Relaxed structures: Ge3Si3N8

A uniaxial stress strained Ge3Si3N8 along [001]. Positive strain is tensile. The atoms and the rest of the lattice relaxed, so that the only stress is the imposed one.

Ge3Si3N8 (C2), -2.4% uniaxial strain along [001], relaxed in LDA (VASP):
{"group": "C2", "cell": {"a": 9.247, "b": 6.655, "c": 6.387, "beta": 133.5}, "sites": [["Ge", "2b", 0, 0.6367, 0.5], ["Ge", "4c", 0.1186, 0.2476, 0.3699], ["N", "4c", 0.0359, 0.4723, 0.7602], ["N", "4c", 0.0361, 0.0198, 0.8181], ["N", "4c", 0.2148, 0.7175, 0.236], ["N", "4c", 0.2242, 0.7899, 0.7018], ["Si", "2a", 0, 0.8659, 0], ["Si", "4c", 0.2485, 0.5017, 0.1193]]}

Ge3Si3N8 (C2), -1.2% uniaxial strain along [001], relaxed in LDA (VASP):
{"group": "C2", "cell": {"a": 9.281, "b": 6.628, "c": 6.465, "beta": 133.99}, "sites": [["Ge", "2b", 0, 0.6353, 0.5], ["Ge", "4c", 0.1197, 0.2475, 0.3707], ["N", "4c", 0.0361, 0.4728, 0.7598], ["N", "4c", 0.0363, 0.0193, 0.8192], ["N", "4c", 0.2155, 0.7173, 0.2372], ["N", "4c", 0.2244, 0.7903, 0.7013], ["Si", "2a", 0, 0.8666, 0], ["Si", "4c", 0.2487, 0.5018, 0.1195]]}

Ge3Si3N8 (C2), +1.2% uniaxial strain along [001], relaxed in LDA (VASP):
{"group": "C2", "cell": {"a": 9.351, "b": 6.574, "c": 6.616, "beta": 134.92}, "sites": [["Ge", "2b", 0, 0.8675, 0.5], ["Ge", "4c", 0.2495, 0.2525, 0.6274], ["N", "4c", 0.0227, 0.2828, 0.2396], ["N", "4c", 0.0242, 0.7092, 0.2992], ["N", "4c", 0.2156, 0.9816, 0.1791], ["N", "4c", 0.2231, 0.0261, 0.7593], ["Si", "2a", 0, 0.1318, 0], ["Si", "4c", 0.129, 0.4982, 0.8799]]}

Ge3Si3N8 (C2), +2.4% uniaxial strain along [001], relaxed in LDA (VASP):
{"group": "C2", "cell": {"a": 9.388, "b": 6.547, "c": 6.586, "beta": 134.46}, "sites": [["Ge", "2b", 0, 0.8692, 0.5], ["Ge", "4c", 0.2498, 0.2525, 0.6264], ["N", "4c", 0.0231, 0.2827, 0.2408], ["N", "4c", 0.0246, 0.709, 0.2993], ["N", "4c", 0.2149, 0.9821, 0.1784], ["N", "4c", 0.2229, 0.0256, 0.759], ["Si", "2a", 0, 0.1309, 0], ["Si", "4c", 0.129, 0.4981, 0.8796]]}

Ge3Si3N8 (C2), +2.4% uniaxial strain along [001], other dimensions held, relaxed in LDA (VASP):
{"group": "C2", "cell": {"a": 9.427, "b": 6.602, "c": 6.647, "beta": 134.7}, "sites": [["Ge", "2b", 0, 0.8684, 0.5], ["Ge", "4c", 0.2497, 0.2524, 0.6269], ["N", "4c", 0.0238, 0.2837, 0.2399], ["N", "4c", 0.0253, 0.7081, 0.3014], ["N", "4c", 0.2144, 0.9808, 0.177], ["N", "4c", 0.2221, 0.0269, 0.7594], ["Si", "2a", 0, 0.1313, 0], ["Si", "4c", 0.129, 0.4982, 0.8798]]}
